Relaxed structures: NiAuBi3

Shear strain was applied to NiAuBi3 between [010] and [001]. The strain is the decrease of the right angle between them, in hundredths of a radian. Indices refer to the conventional cell of the ordered crystal (P21/m). Only the atoms relaxed in the strained cells.

NiAuBi3 (P21/m), relaxed in rev-vdW-DF2 (VASP):
{"group": "P2_1/m", "cell": {"a": 7.8, "b": 4.048, "c": 7.927, "beta": 98.33}, "sites": [["Au", "2e", 0.3919, 0.75, 0.7169], ["Bi", "2e", 0.0138, 0.75, 0.711], ["Bi", "2e", 0.2844, 0.25, 0.9796], ["Bi", "2e", 0.3485, 0.75, 0.3402], ["Ni", "2e", 0.073, 0.75, 0.0823]]}

NiAuBi3 (P21/m), relaxed in HISS (our DFT code):
{"group": "P2_1/m", "cell": {"a": 7.746, "b": 4.021, "c": 7.976, "beta": 98.78}, "sites": [["Au", "2e", 0.3898, 0.75, 0.7106], ["Bi", "2e", 0.0154, 0.75, 0.7208], ["Bi", "2e", 0.2765, 0.25, 0.9814], ["Bi", "2e", 0.3497, 0.75, 0.3361], ["Ni", "2e", 0.0759, 0.75, 0.0853]]}

NiAuBi3 (P21/m), +2.25% shear strain between [010] and [001], relaxed in r2SCAN (our DFT code):
{"group": "P-1", "cell": {"a": 4.069, "b": 7.758, "c": 8.004, "alpha": 81.78, "beta": 88.71, "gamma": 89.81}, "sites": [["Au", "2i", 0.2435, 0.3927, 0.2895], ["Bi", "2i", 0.2386, 0.0177, 0.2796], ["Bi", "2i", 0.2512, 0.7199, 0.9797], ["Bi", "2i", 0.2581, 0.3492, 0.6642], ["Ni", "2i", 0.2532, 0.0745, 0.918]]}

NiAuBi3 (P21/m), +2.25% shear strain between [010] and [001], relaxed in PBEsol (our DFT code):
{"group": "P-1", "cell": {"a": 4.026, "b": 7.708, "c": 7.828, "alpha": 81.6, "beta": 88.71, "gamma": 89.81}, "sites": [["Au", "2i", 0.2422, 0.3932, 0.2824], ["Bi", "2i", 0.2387, 0.0147, 0.2875], ["Bi", "2i", 0.2505, 0.7149, 0.9791], ["Bi", "2i", 0.2591, 0.3492, 0.6591], ["Ni", "2i", 0.253, 0.0731, 0.918]]}

NiAuBi3 (P21/m), +2.25% shear strain between [010] and [001], relaxed in HISS (our DFT code):
{"group": "P-1", "cell": {"a": 4.02, "b": 7.748, "c": 7.977, "alpha": 81.23, "beta": 88.71, "gamma": 89.81}, "sites": [["Au", "2i", 0.2441, 0.3898, 0.2895], ["Bi", "2i", 0.2383, 0.0155, 0.2791], ["Bi", "2i", 0.2512, 0.7234, 0.9813], ["Bi", "2i", 0.2576, 0.3496, 0.6639], ["Ni", "2i", 0.2532, 0.0761, 0.9148]]}

NiAuBi3 (P21/m), +2.25% shear strain between [010] and [001], relaxed in HSE06 (our DFT code):
{"group": "P-1", "cell": {"a": 4.033, "b": 7.762, "c": 7.998, "alpha": 81.29, "beta": 88.71, "gamma": 89.81}, "sites": [["Au", "2i", 0.2434, 0.3897, 0.2887], ["Bi", "2i", 0.2383, 0.0149, 0.2804], ["Bi", "2i", 0.2511, 0.721, 0.9814], ["Bi", "2i", 0.2581, 0.3497, 0.6632], ["Ni", "2i", 0.2532, 0.0756, 0.9157]]}

NiAuBi3 (P21/m), +4.5% shear strain between [010] and [001], relaxed in r2SCAN (our DFT code):
{"group": "P-1", "cell": {"a": 4.07, "b": 7.758, "c": 8.006, "alpha": 81.78, "beta": 87.42, "gamma": 89.62}, "sites": [["Au", "2i", 0.2363, 0.393, 0.2898], ["Bi", "2i", 0.2274, 0.0181, 0.2794], ["Bi", "2i", 0.2523, 0.7198, 0.9799], ["Bi", "2i", 0.2663, 0.3489, 0.6639], ["Ni", "2i", 0.2563, 0.0744, 0.918]]}

NiAuBi3 (P21/m), +4.5% shear strain between [010] and [001], relaxed in PBEsol (our DFT code):
{"group": "P-1", "cell": {"a": 4.027, "b": 7.708, "c": 7.83, "alpha": 81.6, "beta": 87.42, "gamma": 89.62}, "sites": [["Au", "2i", 0.2338, 0.3935, 0.2828], ["Bi", "2i", 0.2275, 0.0152, 0.287], ["Bi", "2i", 0.2513, 0.7148, 0.9793], ["Bi", "2i", 0.2684, 0.3487, 0.6589], ["Ni", "2i", 0.256, 0.0731, 0.918]]}

NiAuBi3 (P21/m), +4.5% shear strain between [010] and [001], relaxed in HISS (our DFT code):
{"group": "P-1", "cell": {"a": 4.021, "b": 7.748, "c": 7.978, "alpha": 81.23, "beta": 87.42, "gamma": 89.61}, "sites": [["Au", "2i", 0.2378, 0.3897, 0.2898], ["Bi", "2i", 0.2269, 0.0157, 0.2789], ["Bi", "2i", 0.2527, 0.7232, 0.9814], ["Bi", "2i", 0.2658, 0.3496, 0.664], ["Ni", "2i", 0.2564, 0.0761, 0.9149]]}

NiAuBi3 (P21/m), +4.5% shear strain between [010] and [001], relaxed in HSE06 (our DFT code):
{"group": "P-1", "cell": {"a": 4.034, "b": 7.763, "c": 7.999, "alpha": 81.29, "beta": 87.42, "gamma": 89.61}, "sites": [["Au", "2i", 0.2364, 0.3898, 0.289], ["Bi", "2i", 0.2268, 0.0153, 0.2801], ["Bi", "2i", 0.2524, 0.7209, 0.9815], ["Bi", "2i", 0.2666, 0.3495, 0.6632], ["Ni", "2i", 0.2564, 0.0756, 0.9157]]}

NiAuBi3 (P21/m), +6.75% shear strain between [010] and [001], relaxed in r2SCAN (our DFT code):
{"group": "P-1", "cell": {"a": 4.071, "b": 7.758, "c": 8.008, "alpha": 81.78, "beta": 86.13, "gamma": 89.44}, "sites": [["Au", "2i", 0.2297, 0.3935, 0.2901], ["Bi", "2i", 0.2162, 0.0189, 0.279], ["Bi", "2i", 0.254, 0.7197, 0.9803], ["Bi", "2i", 0.2745, 0.3482, 0.6635], ["Ni", "2i", 0.2594, 0.0743, 0.9179]]}

NiAuBi3 (P21/m), +6.75% shear strain between [010] and [001], relaxed in PBEsol (our DFT code):
{"group": "P-1", "cell": {"a": 4.028, "b": 7.708, "c": 7.832, "alpha": 81.59, "beta": 86.13, "gamma": 89.43}, "sites": [["Au", "2i", 0.2255, 0.3938, 0.2833], ["Bi", "2i", 0.2164, 0.016, 0.2863], ["Bi", "2i", 0.2522, 0.7146, 0.9797], ["Bi", "2i", 0.2778, 0.348, 0.6585], ["Ni", "2i", 0.2589, 0.0731, 0.918]]}

NiAuBi3 (P21/m), +6.75% shear strain between [010] and [001], relaxed in rev-vdW-DF2 (VASP):
{"group": "P-1", "cell": {"a": 4.05, "b": 7.8, "c": 7.931, "alpha": 81.68, "beta": 86.13, "gamma": 89.44}, "sites": [["Au", "2i", 0.2225, 0.3929, 0.284], ["Bi", "2i", 0.2161, 0.0155, 0.2875], ["Bi", "2i", 0.2521, 0.7151, 0.9803], ["Bi", "2i", 0.2799, 0.3469, 0.6589], ["Ni", "2i", 0.259, 0.0729, 0.9178]]}

NiAuBi3 (P21/m), +6.75% shear strain between [010] and [001], relaxed in HISS (our DFT code):
{"group": "P-1", "cell": {"a": 4.022, "b": 7.748, "c": 7.981, "alpha": 81.23, "beta": 86.13, "gamma": 89.42}, "sites": [["Au", "2i", 0.2309, 0.3901, 0.2905], ["Bi", "2i", 0.2154, 0.0163, 0.2785], ["Bi", "2i", 0.2543, 0.7232, 0.9815], ["Bi", "2i", 0.2744, 0.3491, 0.6639], ["Ni", "2i", 0.2595, 0.0761, 0.9148]]}

NiAuBi3 (P21/m), +6.75% shear strain between [010] and [001], relaxed in HSE06 (our DFT code):
{"group": "P-1", "cell": {"a": 4.035, "b": 7.763, "c": 8.002, "alpha": 81.28, "beta": 86.13, "gamma": 89.42}, "sites": [["Au", "2i", 0.2292, 0.3901, 0.2895], ["Bi", "2i", 0.2153, 0.0159, 0.2798], ["Bi", "2i", 0.2539, 0.7208, 0.9818], ["Bi", "2i", 0.2754, 0.349, 0.663], ["Ni", "2i", 0.2595, 0.0756, 0.9157]]}
